Relaxed structures: Ba2TiSnO6

In Ba2TiSnO6, every Ba atom was replaced by Ca or Sr. Each began in the structure of Ba2TiSnO6, and the atoms and the lattice relaxed within its symmetry.

Ba2TiSnO6 (Pmm2), relaxed in optB86b-vdW (VASP):
{"group": "Pmm2", "cell": {"a": 4.073, "b": 8.101, "c": 4.123}, "sites": [["Ba", "2h", 0.5, 0.2565, 0.4213], ["O", "1a", 0, 0, 0.4286], ["O", "1b", 0, 0.5, 0.4501], ["O", "1c", 0.5, 0, 0.9277], ["O", "1d", 0.5, 0.5, 0.9341], ["O", "2g", 0, 0.2591, 0.9355], ["Sn", "1a", 0, 0, 0.9277], ["Ti", "1b", 0, 0.5, 0.8983]]}

Ca2TiSnO6 (Pmm2), unstable to distortion according to a learned potential, relaxed in optB86b-vdW (VASP):
{"group": "Pmm2", "cell": {"a": 3.936, "b": 7.833, "c": 4.105}, "sites": [["Ca", "2h", 0.5, 0.2611, 0.3362], ["O", "1a", 0, 0, 0.4393], ["O", "1b", 0, 0.5, 0.4509], ["O", "1c", 0.5, 0, 0.9935], ["O", "1d", 0.5, 0.5, 0.9592], ["O", "2g", 0, 0.2598, 0.9757], ["Sn", "1a", 0, 0, 0.9238], ["Ti", "1b", 0, 0.5, 0.8896]]}

Ca2TiSnO6 (Pmm2), unstable to distortion according to a learned potential, relaxed in r2SCAN (VASP):
{"group": "Pmm2", "cell": {"a": 3.933, "b": 7.829, "c": 4.065}, "sites": [["Ca", "2h", 0.5, 0.2606, 0.3429], ["O", "1a", 0, 0, 0.4404], ["O", "1b", 0, 0.5, 0.4488], ["O", "1c", 0.5, 0, 0.9831], ["O", "1d", 0.5, 0.5, 0.9568], ["O", "2g", 0, 0.2589, 0.9719], ["Sn", "1a", 0, 0, 0.9281], ["Ti", "1b", 0, 0.5, 0.8934]]}

Sr2TiSnO6 (Pmm2), unstable to distortion according to a learned potential, relaxed in PBE (GPAW):
{"group": "Pmm2", "cell": {"a": 4.027, "b": 8.009, "c": 4.068}, "sites": [["O", "1a", 0, 0, 0.4306], ["O", "1b", 0, 0.5, 0.4448], ["O", "1c", 0.5, 0, 0.9361], ["O", "1d", 0.5, 0.5, 0.938], ["O", "2g", 0, 0.2584, 0.9423], ["Sn", "1a", 0, 0, 0.9281], ["Sr", "2h", 0.5, 0.2585, 0.4088], ["Ti", "1b", 0, 0.5, 0.9003]]}

Sr2TiSnO6 (Pmm2), unstable to distortion according to a learned potential, relaxed in optB86b-vdW (VASP):
{"group": "Pmm2", "cell": {"a": 4.005, "b": 7.968, "c": 4.029}, "sites": [["O", "1a", 0, 0, 0.43], ["O", "1b", 0, 0.5, 0.4396], ["O", "1c", 0.5, 0, 0.9332], ["O", "1d", 0.5, 0.5, 0.9351], ["O", "2g", 0, 0.2588, 0.9387], ["Sn", "1a", 0, 0, 0.9284], ["Sr", "2h", 0.5, 0.259, 0.4156], ["Ti", "1b", 0, 0.5, 0.905]]}

Sr2TiSnO6 (Pmm2), held on the lattice of Ba2TiSnO6, relaxed in PBE (GPAW):
{"group": "Pmm2", "cell": {"a": 4.101, "b": 8.153, "c": 4.179}, "sites": [["O", "1a", 0, 0, 0.433], ["O", "1b", 0, 0.5, 0.4587], ["O", "1c", 0.5, 0, 0.95], ["O", "1d", 0.5, 0.5, 0.9467], ["O", "2g", 0, 0.2588, 0.9519], ["Sn", "1a", 0, 0, 0.9263], ["Sr", "2h", 0.5, 0.258, 0.3847], ["Ti", "1b", 0, 0.5, 0.8922]]}

Sr2TiSnO6 (Pmm2), held on the lattice of Ba2TiSnO6, relaxed in optB86b-vdW (VASP):
{"group": "Pmm2", "cell": {"a": 4.073, "b": 8.1, "c": 4.123}, "sites": [["O", "1a", 0, 0, 0.4315], ["O", "1b", 0, 0.5, 0.4504], ["O", "1c", 0.5, 0, 0.9424], ["O", "1d", 0.5, 0.5, 0.9402], ["O", "2g", 0, 0.2593, 0.9458], ["Sn", "1a", 0, 0, 0.9277], ["Sr", "2h", 0.5, 0.2589, 0.4002], ["Ti", "1b", 0, 0.5, 0.8957]]}

Sr2TiSnO6 (Pmm2), held on the lattice of Ba2TiSnO6, relaxed in r2SCAN (VASP):
{"group": "Pmm2", "cell": {"a": 4.066, "b": 8.092, "c": 4.119}, "sites": [["O", "1a", 0, 0, 0.4321], ["O", "1b", 0, 0.5, 0.4508], ["O", "1c", 0.5, 0, 0.9405], ["O", "1d", 0.5, 0.5, 0.9393], ["O", "2g", 0, 0.2582, 0.9446], ["Sn", "1a", 0, 0, 0.9287], ["Sr", "2h", 0.5, 0.258, 0.4018], ["Ti", "1b", 0, 0.5, 0.8961]]}
